Na2Li2TiO4 (C2/m)

Na2Li2TiO4 was modelled from Na2Li2HfO4 (C2/m) by replacing Hf by Ti.

How was it computed?
Our DFT code relaxed the cell in r2SCAN, with our DFT code's soft PAW datasets, plane waves to 500 eV, Gaussian smearing of 0.02 eV. That geometry also served for the hybrid HSE06 (VASP). A copy was also relaxed with PBEsol (our DFT code).

Computing times, on virtual CPUs of a shared AMD EPYC server
Method | k-points | One run
r2SCAN (our DFT code) | 8×8×8 | 56 s on 1 CPU
PBEsol (our DFT code) | 8×8×8 | 48 s on 1 CPU
r2SCAN+D3(BJ)-ATM (our DFT code) | 8×8×8 | 32 s on 1 CPU
TASK (VASP) | 8×8×8 | not given
HSE06 (VASP) | 4×4×4 | not given
RS-DDH+SOC (our DFT code) | 4×4×4 | 2.6 min on 2 CPUs
One run is the wall time to compute the 9-atom cell from scratch, at fixed geometry with those k-points, plus any analysis of its bands, orbitals and charges, which differs between methods. One run of RS-DDH+SOC (our DFT code) leaves out the run for its permittivity.

A machine-learned potential finds that this structure, once disturbed, distorts and gains at least 6 meV per atom.

Where are the atoms?
data_Na2Li2TiO4
_symmetry_space_group_name_H-M 'C2/m'
_symmetry_Int_Tables_number 12
_cell_length_a 10.774
_cell_length_b 3.069
_cell_length_c 7.574
_cell_angle_alpha 90
_cell_angle_beta 128.6
_cell_angle_gamma 90
loop_
_atom_site_label
_atom_site_fract_x
_atom_site_fract_y
_atom_site_fract_z
Li1 0.3466 0 0.6219
O1 0.2091 0 0.2936
O2 0.4393 0 0.1096
Na1 0.1744 0 0.7864
Ti1 0 0 0

What is known of its stability?
At 0 K, r2SCAN finds it unstable, with imaginary vibration at the zone centre (down to 132i cm⁻¹).

What does the calculation predict?
Property | Method and value
Band gap (eV) | r2SCAN gives 2.99, HSE06 gives 4.19, PBEsol gives 2.60
Formation energy (eV/atom) | r2SCAN gives −2.409, PBEsol gives −2.252
Volume per atom (Å³) | r2SCAN gives 10.87, PBEsol gives 10.87
Bulk modulus (GPa) | PBEsol gives 79
Long-wavelength refractive index | r2SCAN gives 1.86, PBEsol gives 1.93
Shear modulus (GPa) | PBEsol gives 51

In r2SCAN the gap is nearly direct; the valence edge is mainly O p; the conduction edge is mainly Ti d. The hybrid RS-DDH+SOC in our DFT code disagrees on the band gap, giving 5.29 eV.